Relaxed structures: InGa2N3

In InGa2N3, every In atom was replaced by Al or Sc. Each began in the structure of InGa2N3, and the atoms and the lattice relaxed within its symmetry.

InGa2N3 (P3m1), relaxed in PBEsol (CP2K):
{"group": "P3m1", "cell": {"a": 3.31, "c": 8.178}, "sites": [["Ga", "1a", 0, 0, 0.0107], ["Ga", "1c", "2/3", "1/3", 0.3248], ["In", "1b", "1/3", "2/3", 0.6687], ["N", "1a", 0, 0, 0.2497], ["N", "1b", "1/3", "2/3", 0.9352], ["N", "1c", "2/3", "1/3", 0.5609]]}

AlGa2N3 (P3m1), relaxed in LDA (VASP):
{"group": "P3m1", "cell": {"a": 3.129, "c": 7.661}, "sites": [["Al", "1b", "1/3", "2/3", 0.6663], ["Ga", "1a", 0, 0, 0.9979], ["Ga", "1c", "2/3", "1/3", 0.3356], ["N", "1a", 0, 0, 0.2497], ["N", "1b", "1/3", "2/3", 0.9113], ["N", "1c", "2/3", "1/3", 0.5892]]}

ScGa2N3 (P3m1), relaxed in LDA (VASP):
{"group": "P3m1", "cell": {"a": 3.23, "c": 7.974}, "sites": [["Ga", "1a", 0, 0, 0.0072], ["Ga", "1c", "2/3", "1/3", 0.3275], ["N", "1a", 0, 0, 0.2502], ["N", "1b", "1/3", "2/3", 0.9296], ["N", "1c", "2/3", "1/3", 0.5695], ["Sc", "1b", "1/3", "2/3", 0.6661]]}

ScGa2N3 (P3m1), relaxed in r2SCAN (VASP):
{"group": "P3m1", "cell": {"a": 3.271, "c": 8.069}, "sites": [["Ga", "1a", 0, 0, 0.008], ["Ga", "1c", "2/3", "1/3", 0.3276], ["N", "1a", 0, 0, 0.2504], ["N", "1b", "1/3", "2/3", 0.9296], ["N", "1c", "2/3", "1/3", 0.5692], ["Sc", "1b", "1/3", "2/3", 0.6653]]}

ScGa2N3 (P3m1), relaxed in PBEsol (CP2K):
{"group": "P3m1", "cell": {"a": 3.273, "c": 8.056}, "sites": [["Ga", "1a", 0, 0, 0.006], ["Ga", "1c", "2/3", "1/3", 0.3288], ["N", "1a", 0, 0, 0.2504], ["N", "1b", "1/3", "2/3", 0.9277], ["N", "1c", "2/3", "1/3", 0.5717], ["Sc", "1b", "1/3", "2/3", 0.6654]]}
